Trigonal Nb6CN5 from first principles

The starting structure is that of NbN (P6_3/mmc), with 1/6 of the N replaced by C in one ordered arrangement.

Our DFT code relaxed the cell in r2SCAN, with our DFT code's soft PAW datasets, plane waves to 500 eV, Gaussian smearing of 0.1 eV. A copy was also relaxed with the hybrid HSE06 (our DFT code) and PBEsol (our DFT code).

Computing times, on virtual CPUs of a shared AMD EPYC server
Method | k-points | One run
r2SCAN (our DFT code) | 7×7×6 | 35 s on 1 CPU
PBEsol (our DFT code) | 7×7×6 | 21 s on 1 CPU
SCAN+rVV10 (VASP) | 7×7×6 | not given
rSCAN (VASP) | 7×7×6 | not given
HSE12 (our DFT code) | 7×7×6 | 44 s on 6 CPUs
HSE06 (our DFT code) | 7×7×6 | 38 s on 6 CPUs
PBEsol+DMFT (w2dynamics) | 8×8×8 | not given
One run is the wall time to compute the 12-atom cell from scratch, at fixed geometry with those k-points, plus any analysis of its bands, orbitals and charges, which differs between methods. DMFT's k-points and times are for primitive cells, which can have fewer atoms, and one run covers its bands and all the iterations of its loop.

The formation energy's elemental references include diamond-cubic C. The resistivity is only the part that phonons cause in a perfect, ordered crystal, by the Boltzmann equation with harmonic phonons and no thermal expansion. In tests, half of 74 compounds measured 1.1 to 2 times r2SCAN's value, or 1.2 to 2.1 times PBEsol's, in part from their defects. A quarter measured more, carbides often several times as much, and a few about a third less than was computed. The mean over directions is the inverse of the mean conductivity, and is near a polycrystal's value. HSE06 tends to make a metal's bands too wide and its moments too large, so a GGA is often nearer to measurement.

data_Nb6CN5
_symmetry_space_group_name_H-M 'P-31m'
_symmetry_Int_Tables_number 162
_cell_length_a 5.181
_cell_length_b 5.181
_cell_length_c 5.535
_cell_angle_alpha 90
_cell_angle_beta 90
_cell_angle_gamma 120
loop_
_atom_site_label
_atom_site_fract_x
_atom_site_fract_y
_atom_site_fract_z
C1 0 0 0.5
N1 0 0 0
N2 0.3333 0.6667 0.5
N3 0.3333 0.6667 0
Nb1 0 0.6674 0.2513

Method | Formation energy (eV/atom) | Volume per atom (Å³) | Resistivity from phonons at 300 K (mean over directions), in μΩ cm | Bulk modulus (GPa)
r2SCAN | −1.207 | 10.72 | 24.9 | n/a
HSE06 | −1.164 | 10.51 | n/a | n/a
PBEsol | −1.209 | 10.51 | 18.8 | 337

It has no band gap in r2SCAN, and the states at the Fermi level are mainly Nb d. It has none in HSE12 or HSE06 either. Dynamical mean-field theory (PBEsol+DMFT in w2dynamics; U = 3.1 eV and J = 0.48 eV on Nb d; a static U of 6 eV on N p) describes the paramagnet at 600 K. Such results depend on U and J, and some true Mott insulators stay metals. The paramagnet is a Fermi liquid. It has a mass enhancement of 1.1 and no large unscreened d moment.

At 0 K, r2SCAN finds no imaginary vibration in a supercell of 96 atoms.